Trigonal Li6TiMn2F18 from first principles

The starting structure is that of Na2TiF6 (P-3m1), with the Ti on one of its sites replaced by Mn, and Na replaced by Li.

Method
VASP relaxed the atoms and the lattice in PBE+U, with PBE PAW potentials (Li_sv, F, Ti_pv, Mn_pv), a 520 eV cutoff, Gaussian smearing of 0.05 eV, U = 3.9 eV on Mn d and 3×3×5 k-points along the computed cell's own vectors. r2SCAN was run once at that geometry, with no U, from the same starting spins. The spins are collinear and spin–orbit coupling is left out, so no moment has an orbital part. An atom's moment is the part within a sphere round it, so the atoms' moments needn't add up to the cell's. In a test, such moments on V to Ni lay typically 0.2 to 0.4 μB from measured ordered moments. In a test, a search of spin orders like the one below ended with antiparallel spins for three in four known antiferromagnets, and with parallel ones for seven in eight ferromagnets.

Computing times, on virtual CPUs of a shared server
Method | k-points | Work | Runs | Total CPU time
PBE+U (VASP) | 3×3×5 | 1 cell of 27 atoms, relaxed | 3 | 74 min
r2SCAN (VASP) | 3×3×5 | 1 cell of 27 atoms, fixed geometry | 1 | 66 min
A total includes any relaxation, mostly from another method's geometry, and further runs for band edges, spin states, other properties or references, whose cells and meshes can differ.

The PBE+U formation energy is against the pure elements, each relaxed by the same method but with no U on Mn. It includes the fitted corrections of Wang et al. (2021) that the Materials Project uses: −0.462 eV for each F and −1.668 eV for each Mn. In a test on known compounds, such values lay typically 0.05 eV per atom from measured enthalpies, and over 0.18 in one case of ten. It doesn't show whether the crystal is stable against other compounds.

Results
Net spin moment of the 27-atom cell: PBE+U gives 6.00 μB, r2SCAN gives 6.00 μB
Formation energy: PBE+U gives −3.067 eV/atom
Volume: PBE+U gives 10.86 Å³ per atom

In PBE+U the state given has parallel spins, and a gap at the computed k-points. Its spins started with sizes of 0.6 μB on Ti and 5 μB on Mn. The crystal was first relaxed from a start with parallel spins, and one other pattern of signs was then tried at that geometry. The first state is the one given. The other had antiparallel spins that cancel, and lay within 1 meV per atom of Mn of it, above or below. So small a difference leaves the true order open. The relaxation kept the symmetry of the atoms and their starting spins. Any distortions of under 0.02 Å were then averaged out.

Structure
The crystal is trigonal, P-3m1 (No. 164), with a = 8.699 Å, c = 4.475 Å. These and the sites are of the conventional cell, and the computed one has 27 atoms.

Element | Site | Position | Spin moment in PBE+U (μB) | Spin moment in r2SCAN (μB)
Li | 6g | 0, 0.3451, 0 | 0.00 | 0.00
F | 6i | 0.1306, 0.5653, 0.2489 | 0.00 | 0.02
F | 6i | 0.4662, 0.2331, 0.2757 | 0.00 | 0.02
F | 6i | 0.1076, 0.2153, 0.2172 | 0.00 | 0.00
Ti | 1a | 0, 0, 0 | 0.00 | 0.00
Mn | 2d | 1/3, 2/3, 0.4885 | 2.97 | 2.82